Relaxed structures: TaNbCr3Co

In TaNbCr3Co, a fraction x of the Co atoms was replaced by Ni. Every composition used one cell of 24 atoms with 4 of these sites, and the atoms and the lattice relaxed.

TaNbCr3Co (P2/m), spin-polarized, relaxed in PBEsol:
{"group": "P2/m", "cell": {"a": 4.902, "b": 4.725, "c": 6.808, "beta": 92.93}, "sites": [["Co", "1a", 0, 0, 0], ["Co", "1h", 0.5, 0.5, 0.5], ["Cr", "1d", 0.5, 0, 0], ["Cr", "1f", 0, 0.5, 0.5], ["Cr", "4o", 0.2508, 0.249, 0.7493], ["Nb", "2n", 0.2507, 0.5, 0.1236], ["Ta", "2m", 0.2476, 0, 0.3754]]}

TaNbCr3Co (P2/m), spin-polarized, relaxed in r2SCAN (doubtful):
{"group": "P2/m", "cell": {"a": 4.914, "b": 4.811, "c": 6.876, "beta": 91.75}, "sites": [["Co", "1a", 0, 0, 0], ["Co", "1h", 0.5, 0.5, 0.5], ["Cr", "1d", 0.5, 0, 0], ["Cr", "1f", 0, 0.5, 0.5], ["Cr", "4o", 0.2505, 0.2491, 0.7492], ["Nb", "2n", 0.252, 0.5, 0.124], ["Ta", "2m", 0.2471, 0, 0.3763]]}

Ta4Nb4Cr12Co3Ni (C2/m), spin-polarized, relaxed in r2SCAN (doubtful):
{"group": "C2/m", "cell": {"a": 9.854, "b": 9.58, "c": 8.292, "beta": 124.1}, "sites": [["Co", "2b", 0, 0.5, 0], ["Co", "4h", 0, 0.2494, 0.5], ["Cr", "4f", 0.25, 0.25, 0.5], ["Cr", "4i", 0.2485, 0.5, 0.9976], ["Cr", "8j", 0.2477, 0.3762, 0.7492], ["Cr", "8j", 0.2492, 0.1247, 0.7504], ["Nb", "8j", 0.0636, 0.2497, 0.8761], ["Ni", "2a", 0, 0, 0], ["Ta", "4i", 0.0652, 0, 0.3766], ["Ta", "4i", 0.0654, 0.5, 0.3763]]}

Ta2Nb2Cr6CoNi (P2/m), relaxed in PBEsol:
{"group": "P2/m", "cell": {"a": 4.923, "b": 4.709, "c": 6.818, "beta": 93.41}, "sites": [["Co", "1h", 0.5, 0.5, 0.5], ["Cr", "1d", 0.5, 0, 0], ["Cr", "1f", 0, 0.5, 0.5], ["Cr", "4o", 0.2504, 0.2487, 0.7476], ["Nb", "2n", 0.2539, 0.5, 0.1223], ["Ni", "1a", 0, 0, 0], ["Ta", "2m", 0.2469, 0, 0.3759]]}

Ta4Nb4Cr12CoNi3 (C2/m), relaxed in r2SCAN (doubtful: the cells may be in different spin or electronic states, so their differences needn't come from the stated change):
{"group": "C2/m", "cell": {"a": 9.93, "b": 9.454, "c": 8.192, "beta": 123.38}, "sites": [["Co", "2c", 0, 0, 0.5], ["Cr", "4e", 0.25, 0.25, 0], ["Cr", "4i", 0.2495, 0, 0.5009], ["Cr", "8j", 0.2484, 0.126, 0.7478], ["Cr", "8j", 0.2491, 0.3738, 0.748], ["Nb", "4i", 0.0665, 0, 0.8782], ["Nb", "4i", 0.0676, 0.5, 0.8793], ["Ni", "2d", 0, 0.5, 0.5], ["Ni", "4g", 0, 0.2501, 0], ["Ta", "8j", 0.0664, 0.2497, 0.377]]}

TaNbCr3Ni (P2/m), relaxed in PBEsol:
{"group": "P2/m", "cell": {"a": 4.94, "b": 4.703, "c": 6.818, "beta": 93.9}, "sites": [["Cr", "1d", 0.5, 0, 0], ["Cr", "1f", 0, 0.5, 0.5], ["Cr", "4o", 0.2508, 0.2484, 0.7491], ["Nb", "2n", 0.2538, 0.5, 0.1218], ["Ni", "1a", 0, 0, 0], ["Ni", "1h", 0.5, 0.5, 0.5], ["Ta", "2m", 0.244, 0, 0.3767]]}

TaNbCr3Ni (P2/m), relaxed in r2SCAN (doubtful: the cells may be in different spin or electronic states, so their differences needn't come from the stated change):
{"group": "P2/m", "cell": {"a": 4.976, "b": 4.722, "c": 6.857, "beta": 94.15}, "sites": [["Cr", "1d", 0.5, 0, 0], ["Cr", "1f", 0, 0.5, 0.5], ["Cr", "4o", 0.2509, 0.248, 0.7489], ["Nb", "2n", 0.2552, 0.5, 0.1211], ["Ni", "1a", 0, 0, 0], ["Ni", "1h", 0.5, 0.5, 0.5], ["Ta", "2m", 0.2424, 0, 0.3776]]}
